Trigonal Mg2Zn5S5Se2 from first principles

This crystal was built from Cd2Zn5S5Se2 (R3m; itself made from ZnS by substitution) by replacing Cd by Mg.

How was it computed?
We optimised the atoms and lattice with plane-wave r2SCAN in VASP, keeping the symmetry. We then ran the hybrid HSE06 (VASP) on the result. For comparison we relaxed it with PBEsol (VASP).

Computing times, on virtual CPUs of a shared Intel Xeon server
Method | k-points | One run
r2SCAN (VASP) | 7×7×7 | 3.7 min on 12 CPUs
PBEsol (VASP) | 7×7×7 | 3.8 min on 2 CPUs
HSE06 (VASP) | 4×4×4 | 22 min on 16 CPUs
One run is the wall time to compute the 14-atom cell from scratch, at fixed geometry with those k-points, plus any analysis of its bands, orbitals and charges, which differs between methods.

The formation energy's elemental references include the S8 molecule.

Where are the atoms?
The crystal is trigonal (R3m). Its primitive cell in POSCAR format:
Mg2Zn5S5Se2
1.0
1.9591 3.3933 0
-1.9591 3.3933 0
0 -2.2622 22.4334
S Zn Se Mg
5 5 2 2
Direct
0.9652 0.9652 0.8955
0.2496 0.2496 0.7488
0.8213 0.8213 0.464
0.1092 0.1092 0.3275
0.6774 0.6774 0.0321
0.9999 0.9999 0.9997
0.572 0.572 0.7161
0.8559 0.8559 0.5678
0.1439 0.1439 0.4317
0.712 0.712 0.1359
0.5356 0.5356 0.6069
0.3919 0.3919 0.1756
0.286 0.286 0.8581
0.43 0.43 0.2901

What is known of its stability?
At 0 K, the machine-learned potential PET-OMat-S finds no imaginary vibration in a supercell of 56 atoms.

What does the calculation predict?
Property | r2SCAN | HSE06 | PBEsol
Band gap (eV) | 2.27 | 2.85 | 1.63
Formation energy (eV/atom) | −1.119 | n/a | −0.926
Volume per atom (Å³) | 21.31 | n/a | 21.06
Harmonic-mean electron mass (m_e) | 0.196 | n/a | 0.163
Harmonic-mean hole mass (m_e) | 0.47 | n/a | 0.40

In r2SCAN the gap is direct; the valence edge is mainly Se p; the conduction edge is mainly Zn s and S s.